Relaxed structures: SnSiO4

In SnSiO4, every Sn atom was replaced by Ti or Hf. Each began in the structure of SnSiO4, and the atoms and the lattice relaxed within its symmetry.

TiSiO4 (Cmmm), held on the lattice of SnSiO4, relaxed in PBE (VASP):
{"group": "Cmmm", "cell": {"a": 6.328, "b": 6.506, "c": 2.979}, "sites": [["O", "4g", 0.2073, 0.5, 0], ["O", "4j", 0, 0.1816, 0.5], ["Si", "2a", 0, 0, 0], ["Ti", "2c", 0, 0.5, 0.5]]}
